Relaxed structures: W2Mo2S5Te3

In W2Mo2S5Te3, one Te atom in 6 (site 1 of 3) was replaced by Sb, I or Bi. All runs used one cell of 24 atoms, in which the atoms and the lattice relaxed.

W2Mo2S5Te3 (Pm), relaxed in r2SCAN+D3(BJ):
{"group": "Pm", "cell": {"a": 5.703, "b": 3.297, "c": 13.097, "beta": 90.03}, "sites": [["Mo", "1a", 0.1685, 0, 0.7386], ["Mo", "1a", 0.839, 0, 0.2458], ["S", "1a", 0.1675, 0, 0.3614], ["S", "1a", 0.1692, 0, 0.1285], ["S", "1a", 0.8335, 0, 0.6247], ["S", "1b", 0.3326, 0.5, 0.6241], ["S", "1b", 0.664, 0.5, 0.1339], ["Te", "1a", 0.8335, 0, 0.8838], ["Te", "1b", 0.3333, 0.5, 0.8847], ["Te", "1b", 0.6668, 0.5, 0.3919], ["W", "1b", 0.3275, 0.5, 0.2457], ["W", "1b", 0.6646, 0.5, 0.7369]]}

W2Mo2S5Te3 (Pm), relaxed in rVV10:
{"group": "Pm", "cell": {"a": 5.794, "b": 3.352, "c": 13.197, "beta": 90.02}, "sites": [["Mo", "1b", 0.1693, 0.5, 0.2617], ["Mo", "1b", 0.8385, 0.5, 0.7543], ["S", "1a", 0.3333, 0, 0.3769], ["S", "1a", 0.6635, 0, 0.8668], ["S", "1b", 0.1666, 0.5, 0.6379], ["S", "1b", 0.1689, 0.5, 0.8724], ["S", "1b", 0.8345, 0.5, 0.3763], ["Te", "1a", 0.3337, 0, 0.1141], ["Te", "1a", 0.666, 0, 0.6067], ["Te", "1b", 0.8338, 0.5, 0.1151], ["W", "1a", 0.3267, 0, 0.7544], ["W", "1a", 0.6651, 0, 0.2635]]}

W2Mo2S5Te3 (Pm), relaxed in HSE06+D3(BJ):
{"group": "Pm", "cell": {"a": 5.591, "b": 3.234, "c": 12.533, "beta": 90.0}, "sites": [["Mo", "1b", 0.1686, 0.5, 0.2614], ["Mo", "1b", 0.8381, 0.5, 0.7551], ["S", "1a", 0.3315, 0, 0.3811], ["S", "1a", 0.6646, 0, 0.8722], ["S", "1b", 0.166, 0.5, 0.6332], ["S", "1b", 0.1682, 0.5, 0.877], ["S", "1b", 0.8356, 0.5, 0.3805], ["Te", "1a", 0.3332, 0, 0.109], ["Te", "1a", 0.6674, 0, 0.6031], ["Te", "1b", 0.834, 0.5, 0.1096], ["W", "1a", 0.3275, 0, 0.7548], ["W", "1a", 0.6653, 0, 0.2631]]}

Sb substituting for Te (site 1 of 3) in W2Mo2S5Te3 (Pm), 1 in 6, relaxed in r2SCAN+D3(BJ):
24
Lattice="-5.7152 -3.2993 -0.0007 5.7152 -3.2993 0.0007 0.0013 -3.2993 13.0196" pbc="T T T"
Te -3.813 -3.304 1.541
Te 1.902 -3.295 1.542
Sb -0.949 -1.65 1.46
Te -0.959 -4.949 1.551
Mo 0.957 -4.949 3.464
W -1.911 -3.284 3.485
W 3.804 -3.315 3.486
Mo 0.949 -1.65 3.476
S 1.904 -6.592 4.919
S -0.953 -4.949 4.905
S 4.759 -4.949 4.922
S 1.904 -3.306 4.919
Te -1.901 -6.598 7.877
Te -1.901 -3.3 7.877
S -4.757 -4.949 8.271
S 0.959 -4.949 8.271
Mo -0.916 -8.248 9.781
W -3.842 -6.599 9.783
W 1.874 -6.598 9.783
Mo -0.915 -4.949 9.784
S -1.918 -6.599 11.248
S 3.797 -6.598 11.249
S 0.971 -8.248 11.321
S 0.972 -4.949 11.32

Sb substituting for Te (site 1 of 3) in W2Mo2S5Te3 (Pm), 1 in 6, relaxed in rVV10:
24
Lattice="-5.7935 -3.3497 0.0044 5.7935 -3.3497 -0.0044 -0.0103 -3.3497 13.1736" pbc="T T T"
Sb -0.966 -1.675 1.435
Te -3.865 -3.353 1.545
Te 1.929 -3.346 1.54
Te -0.97 -5.024 1.551
Mo 0.975 -5.024 3.497
W 3.864 -3.37 3.517
W -1.93 -3.329 3.522
Mo 0.954 -1.675 3.509
S 1.934 -6.696 4.978
S -0.964 -5.024 4.969
S 4.832 -5.024 4.99
S 1.934 -3.353 4.978
Te -1.943 -6.698 7.967
Te -1.943 -3.351 7.967
S -4.837 -5.024 8.378
S 0.957 -5.024 8.374
Mo -0.943 -8.374 9.909
W -3.909 -6.7 9.913
W 1.885 -6.699 9.908
Mo -0.942 -5.024 9.911
S -1.957 -6.7 11.396
S 3.837 -6.698 11.391
S 0.972 -8.374 11.47
S 0.974 -5.024 11.469

Sb substituting for Te (site 1 of 3) in W2Mo2S5Te3 (Pm), 1 in 6, relaxed in HSE06+D3(BJ):
24
Lattice="-5.5891 -3.2285 0.0014 5.5891 -3.2285 -0.0014 -0.0033 -3.2285 12.501" pbc="T T T"
Sb -0.921 -1.614 1.295
Te -0.929 -4.843 1.402
Te -3.727 -3.231 1.394
Te 1.862 -3.225 1.393
Mo 0.944 -4.843 3.318
W -1.863 -3.211 3.335
W 3.726 -3.246 3.334
Mo 0.928 -1.614 3.325
S 1.861 -6.454 4.783
S -0.924 -4.843 4.772
S 4.668 -4.843 4.792
S 1.861 -3.232 4.783
Te -1.864 -6.456 7.512
Te -1.864 -3.23 7.512
S -4.667 -4.843 7.887
S 0.922 -4.843 7.885
Mo -0.908 -8.071 9.411
W -3.764 -6.457 9.409
W 1.825 -6.456 9.407
Mo -0.908 -4.843 9.413
S 0.936 -8.071 10.944
S -1.88 -6.458 10.884
S 3.709 -6.456 10.882
S 0.938 -4.843 10.943

I substituting for Te (site 1 of 3) in W2Mo2S5Te3 (Pm), 1 in 6, relaxed in r2SCAN+D3(BJ):
24
Lattice="-5.6966 -3.293 -0.0051 5.6966 -3.293 0.0051 0.0115 -3.293 13.0943" pbc="T T T"
I -0.96 -1.647 1.411
Te -0.948 -4.94 1.512
Te -3.8 -3.285 1.486
Te 1.897 -3.301 1.491
Mo 0.962 -4.94 3.426
W -1.915 -3.287 3.44
W 3.782 -3.299 3.445
Mo 0.964 -1.647 3.429
S 1.905 -6.601 4.932
S -0.972 -4.94 4.91
S 4.748 -4.94 4.908
S 1.905 -3.278 4.932
Te -1.885 -6.586 7.972
Te -1.885 -3.293 7.972
S -4.728 -4.94 8.365
S 0.968 -4.94 8.372
Mo -0.9 -8.233 9.888
W -3.821 -6.585 9.887
W 1.876 -6.587 9.892
Mo -0.902 -4.94 9.89
S 0.976 -8.233 11.428
S -1.901 -6.587 11.355
S 3.796 -6.585 11.36
S 0.978 -4.94 11.428

I substituting for Te (site 1 of 3) in W2Mo2S5Te3 (Pm), 1 in 6, relaxed in rVV10:
24
Lattice="-5.7874 -3.3474 -0.0029 5.7874 -3.3474 0.0029 0.0065 -3.3474 13.2125" pbc="T T T"
I -0.971 -1.674 1.412
Te -0.964 -5.021 1.515
Te 1.928 -3.355 1.49
Te -3.86 -3.339 1.487
Mo 0.98 -5.021 3.464
W 3.837 -3.351 3.485
W -1.95 -3.344 3.482
Mo 0.987 -1.674 3.466
S 1.934 -6.709 4.993
S -0.986 -5.021 4.97
S 4.827 -5.021 4.96
S 1.934 -3.333 4.993
Te -1.921 -6.695 8.025
Te -1.921 -3.347 8.025
S -4.81 -5.021 8.432
S 0.977 -5.021 8.437
Mo -0.92 -8.369 9.977
W -3.888 -6.694 9.976
W 1.899 -6.696 9.979
Mo -0.922 -5.021 9.978
S 0.987 -8.369 11.538
S -1.937 -6.695 11.462
S 3.85 -6.694 11.465
S 0.988 -5.021 11.538

Bi substituting for Te (site 1 of 3) in W2Mo2S5Te3 (Pm), 1 in 6, relaxed in r2SCAN+D3(BJ):
24
Lattice="-5.7047 -3.2822 0.005 5.7047 -3.2822 -0.005 -0.0113 -3.2822 13.1443" pbc="T T T"
Bi -0.949 -1.641 1.299
Te -0.965 -4.923 1.601
Te -3.812 -3.278 1.561
Te 1.893 -3.286 1.556
Mo 0.964 -4.923 3.484
W 3.784 -3.333 3.516
W -1.92 -3.232 3.521
Mo 0.94 -1.641 3.484
S 1.898 -6.567 4.972
S -0.967 -4.923 4.953
S 4.764 -4.923 4.987
S 1.898 -3.28 4.972
Te -1.909 -6.563 7.975
Te -1.909 -3.283 7.975
S -4.758 -4.923 8.376
S 0.947 -4.923 8.372
Mo -0.923 -8.205 9.888
W -3.841 -6.563 9.893
W 1.864 -6.565 9.888
Mo -0.923 -4.923 9.891
S 0.96 -8.205 11.43
S -1.922 -6.567 11.358
S 3.783 -6.562 11.353
S 0.965 -4.923 11.426

Bi substituting for Te (site 1 of 3) in W2Mo2S5Te3 (Pm), 1 in 6, relaxed in rVV10:
24
Lattice="-5.7966 -3.3361 0.0089 5.7966 -3.3361 -0.0089 -0.0205 -3.3361 13.27" pbc="T T T"
Bi -0.966 -1.668 1.286
Te -0.982 -5.004 1.604
Te -3.875 -3.332 1.562
Te 1.922 -3.34 1.553
Mo 0.983 -5.004 3.518
Mo 0.957 -1.668 3.518
W 3.844 -3.391 3.55
W -1.953 -3.281 3.559
S 1.928 -6.675 5.028
S -0.981 -5.004 5.007
S 4.844 -5.004 5.042
S 1.928 -3.334 5.028
Te -1.949 -6.671 8.039
Te -1.949 -3.337 8.039
S 0.953 -5.004 8.449
S -4.845 -5.004 8.456
Mo -0.946 -8.34 9.989
W -3.913 -6.671 9.995
W 1.884 -6.674 9.986
Mo -0.946 -5.004 9.99
S -1.961 -6.675 11.476
S 3.836 -6.67 11.467
S 0.974 -5.004 11.546
S 0.968 -8.34 11.551

Bi substituting for Te (site 1 of 3) in W2Mo2S5Te3 (Pm), 1 in 6, relaxed in HSE06+D3(BJ):
24
Lattice="-5.5731 -3.2134 0.0082 5.5731 -3.2134 -0.0082 -0.019 -3.2134 12.6758" pbc="T T T"
Bi -0.929 -1.607 1.153
Te -0.941 -4.82 1.447
Te -3.724 -3.21 1.423
Te 1.849 -3.217 1.415
Mo 0.939 -4.82 3.351
W 3.702 -3.253 3.378
W -1.871 -3.173 3.387
Mo 0.92 -1.607 3.35
S 1.846 -6.432 4.849
S -0.936 -4.82 4.837
S 1.846 -3.208 4.849
S 4.664 -4.82 4.863
Te -1.867 -6.425 7.645
Te -1.867 -3.215 7.645
S -4.663 -4.82 8.031
S 0.911 -4.82 8.024
Mo -0.914 -8.033 9.556
W -3.759 -6.425 9.559
W 1.814 -6.428 9.55
Mo -0.915 -4.82 9.559
S -1.882 -6.432 11.033
S 3.691 -6.422 11.024
S 0.925 -8.033 11.094
S 0.933 -4.82 11.087
